Relaxed structures: Li

In pure Li, every Li atom was replaced by Cu, Zr or Ag. Each began in the structure of Li, and the atoms and the lattice relaxed within its symmetry.

Li (Fm-3m), relaxed in optB86b-vdW (VASP):
{"group": "Fm-3m", "cell": {"a": 4.35}, "sites": [["Li", "4a", 0, 0, 0]]}

Zr (Fm-3m), relaxed in optB86b-vdW (VASP):
{"group": "Fm-3m", "cell": {"a": 4.489}, "sites": [["Zr", "4a", 0, 0, 0]]}

Zr (Fm-3m), relaxed in AM05 (SIESTA):
{"group": "Fm-3m", "cell": {"a": 4.477}, "sites": [["Zr", "4a", 0, 0, 0]]}

Ag (Fm-3m), relaxed in AM05 (SIESTA):
{"group": "Fm-3m", "cell": {"a": 4.066}, "sites": [["Ag", "4a", 0, 0, 0]]}
